Relaxed structures: InGaSeTe

In a sheet of InGaSeTe, a fraction x of the Ga atoms was replaced by Al. Every composition used one cell of 12 atoms with 3 of these sites, and the atoms and the in-plane lattice relaxed.

A sheet of In3AlGa2Se3Te3, relaxed in PBEsol (GPAW):
12
Lattice="-6.0024 3.4655 0 0 -6.9309 0 0 0 18.1719" pbc="T T F"
Se -2.001 -3.463 6.48
Se -4.004 -0.001 6.48
Se -6 3.464 6.48
Al -2.001 1.155 7.444
Ga -4.002 -2.31 7.594
Ga 0 -2.31 7.594
In -2.001 1.155 10.079
In -4.002 -2.31 10.196
In 0 -2.31 10.196
Te -2.001 -3.499 11.691
Te -3.973 0.017 11.691
Te -0.029 0.017 11.691

A sheet of In3Al2GaSe3Te3, relaxed in PBEsol (GPAW):
12
Lattice="-5.9949 3.4611 0 0 -6.9223 0 0 0 18.1401" pbc="T T F"
Se -1.998 -3.461 6.463
Se -3.997 0 6.463
Se 0 -0.001 6.463
Al -3.997 -2.307 7.463
Al -1.998 1.154 7.463
Ga 0 -2.307 7.627
In -3.997 -2.307 10.1
In -1.998 1.154 10.1
In 0 -2.307 10.24
Te 0 -6.882 11.684
Te -2.034 -3.481 11.684
Te -3.961 -0.02 11.684

A sheet of InAlSeTe, relaxed in PBEsol (GPAW):
12
Lattice="-5.9813 3.4533 0 0 -6.9066 0 0 0 18.1084" pbc="T T F"
Se -1.994 -3.453 6.442
Se -3.988 0 6.442
Se 0 0 6.442
Al -3.988 -2.302 7.494
Al 0 -2.302 7.494
Al -1.994 1.151 7.494
In -3.988 -2.302 10.135
In 0 -2.302 10.135
In -1.994 1.151 10.135
Te -1.994 -3.453 11.68
Te -3.988 0 11.68
Te 0 0 11.68
